Relaxed structures: YScP

In YScP, a fraction x of the Sc atoms was replaced by Zr. Every composition used one cell of 12 atoms with 4 of these sites, and the atoms and the lattice relaxed.

YScP (I4/mmm), relaxed in r2SCAN (our DFT code):
{"group": "I4/mmm", "cell": {"a": 4.079, "c": 15.125}, "sites": [["P", "4e", 0, 0, 0.3736], ["Sc", "4c", 0, 0.5, 0], ["Y", "4e", 0, 0, 0.179]]}

YScP (I4/mmm), relaxed in PBEsol (our DFT code):
{"group": "I4/mmm", "cell": {"a": 4.006, "c": 15.07}, "sites": [["P", "4e", 0, 0, 0.372], ["Sc", "4c", 0, 0.5, 0], ["Y", "4e", 0, 0, 0.1783]]}

YScP (I4/mmm), relaxed in BEEF-vdW (VASP):
{"group": "I4/mmm", "cell": {"a": 4.059, "c": 15.177}, "sites": [["P", "4e", 0, 0, 0.3726], ["Sc", "4c", 0, 0.5, 0], ["Y", "4e", 0, 0, 0.1785]]}

YScP (started in I4/mmm), relaxed in HSE06 (our DFT code):
{"group": "Fmmm", "cell": {"a": 5.771, "b": 5.772, "c": 15.035}, "sites": [["P", "8i", 0, 0, 0.3744], ["Sc", "8e", 0.25, 0.25, 0], ["Y", "8i", 0, 0, 0.1796]]}

YScP (I4/mmm), relaxed in LDA (SIESTA):
{"group": "I4/mmm", "cell": {"a": 3.955, "c": 15.027}, "sites": [["P", "4e", 0, 0, 0.3709], ["Sc", "4c", 0, 0.5, 0], ["Y", "4e", 0, 0, 0.1783]]}

Y4ZrSc3P4 (C2/m), relaxed in PBEsol (our DFT code):
{"group": "C2/m", "cell": {"a": 5.633, "b": 15.183, "c": 5.633, "beta": 90.14}, "sites": [["P", "8j", 0.25, 0.129, 0.7501], ["Sc", "2a", 0, 0, 0], ["Sc", "2c", 0, 0, 0.5], ["Sc", "2d", 0, 0.5, 0.5], ["Y", "8j", 0.2483, 0.3219, 0.7517], ["Zr", "2b", 0, 0.5, 0]]}

Y2ZrScP2 (Immm), relaxed in PBEsol (our DFT code):
{"group": "Immm", "cell": {"a": 3.96, "b": 3.989, "c": 15.251}, "sites": [["P", "4i", 0, 0, 0.3705], ["Sc", "2b", 0, 0.5, 0.5], ["Y", "4i", 0, 0, 0.1781], ["Zr", "2d", 0, 0.5, 0]]}

Y2ZrScP2 (Immm), relaxed in BEEF-vdW (VASP):
{"group": "Immm", "cell": {"a": 4.011, "b": 4.037, "c": 15.395}, "sites": [["P", "4i", 0, 0, 0.3703], ["Sc", "2b", 0, 0.5, 0.5], ["Y", "4i", 0, 0, 0.1781], ["Zr", "2d", 0, 0.5, 0]]}

Y2ZrScP2 (started in Immm), relaxed in HSE06 (our DFT code):
{"group": "C2/m", "cell": {"a": 5.709, "b": 15.322, "c": 4.026, "beta": 134.83}, "sites": [["P", "4g", 0, 0.3716, 0], ["Sc", "2c", 0, 0, 0.5], ["Y", "4g", 0, 0.1778, 0], ["Zr", "2d", 0, 0.5, 0.5]]}

Y4Zr3ScP4 (C2/m), relaxed in PBEsol (our DFT code):
{"group": "C2/m", "cell": {"a": 5.613, "b": 15.316, "c": 5.61, "beta": 90.35}, "sites": [["P", "8j", 0.25, 0.3699, 0.25], ["Sc", "2a", 0, 0, 0], ["Y", "8j", 0.2481, 0.3218, 0.7487], ["Zr", "2b", 0, 0.5, 0], ["Zr", "2c", 0, 0, 0.5], ["Zr", "2d", 0, 0.5, 0.5]]}

YZrP (Fmmm), relaxed in r2SCAN (our DFT code):
{"group": "Fmmm", "cell": {"a": 5.668, "b": 5.67, "c": 15.572}, "sites": [["P", "8i", 0, 0, 0.369], ["Y", "8i", 0, 0, 0.1784], ["Zr", "8e", 0.25, 0.25, 0]]}

YZrP (Fmmm), relaxed in PBEsol (our DFT code):
{"group": "Fmmm", "cell": {"a": 5.606, "b": 5.607, "c": 15.352}, "sites": [["P", "8i", 0, 0, 0.3689], ["Y", "8i", 0, 0, 0.1784], ["Zr", "8e", 0.25, 0.25, 0]]}

YZrP (Fmmm), relaxed in HSE06 (our DFT code):
{"group": "Fmmm", "cell": {"a": 5.649, "b": 5.652, "c": 15.522}, "sites": [["P", "8i", 0, 0, 0.3698], ["Y", "8i", 0, 0, 0.1785], ["Zr", "8e", 0.25, 0.25, 0]]}
